Relaxed structures: Hf2MoMnAl2

Biaxial strain was applied to Hf2MoMnAl2 in the (010) plane. Positive strain is tensile. Indices refer to the conventional cell of the ordered crystal (Amm2). The atoms and the rest of the lattice relaxed, so that the only stress is the imposed one.

Hf2MoMnAl2 (Amm2), -1% biaxial strain in the (010) plane, spin-polarized, relaxed in PBE (VASP):
{"group": "Amm2", "cell": {"a": 8.526, "b": 5.288, "c": 8.818}, "sites": [["Al", "4c", 0.2485, 0, 0.0008], ["Al", "4d", 0, 0.2428, 0.4102], ["Hf", "4c", 0.1876, 0, 0.6663], ["Hf", "4c", 0.3168, 0, 0.3327], ["Mn", "2a", 0, 0, 0.1667], ["Mn", "2b", 0.5, 0, 0.8331], ["Mo", "4e", 0.5, 0.242, 0.5901]]}

Hf2MoMnAl2 (Amm2), +1% biaxial strain in the (010) plane, spin-polarized, relaxed in PBE (VASP):
{"group": "Amm2", "cell": {"a": 8.698, "b": 5.21, "c": 8.996}, "sites": [["Al", "4c", 0.2491, 0, 0.0014], ["Al", "4d", 0, 0.2436, 0.4095], ["Hf", "4c", 0.1871, 0, 0.666], ["Hf", "4c", 0.3187, 0, 0.333], ["Mn", "2a", 0, 0, 0.1655], ["Mn", "2b", 0.5, 0, 0.834], ["Mo", "4e", 0.5, 0.2421, 0.5904]]}

Hf2MoMnAl2 (Amm2), +2% biaxial strain in the (010) plane, spin-polarized, relaxed in PBE (VASP):
{"group": "Amm2", "cell": {"a": 8.784, "b": 5.176, "c": 9.085}, "sites": [["Al", "4c", 0.2494, 0, 0.0017], ["Al", "4d", 0, 0.244, 0.4093], ["Hf", "4c", 0.1869, 0, 0.6659], ["Hf", "4c", 0.3198, 0, 0.3331], ["Mn", "2a", 0, 0, 0.1649], ["Mn", "2b", 0.5, 0, 0.8343], ["Mo", "4e", 0.5, 0.2422, 0.5905]]}

Hf2MoMnAl2 (Amm2), +2% biaxial strain in the (010) plane, other dimensions held, spin-polarized, relaxed in PBE (VASP):
{"group": "Amm2", "cell": {"a": 8.784, "b": 5.247, "c": 9.085}, "sites": [["Al", "4c", 0.2502, 0, 0.0016], ["Al", "4d", 0, 0.2437, 0.4094], ["Hf", "4c", 0.1882, 0, 0.666], ["Hf", "4c", 0.3199, 0, 0.3331], ["Mn", "2a", 0, 0, 0.1653], ["Mn", "2b", 0.5, 0, 0.8336], ["Mo", "4e", 0.5, 0.2416, 0.5905]]}
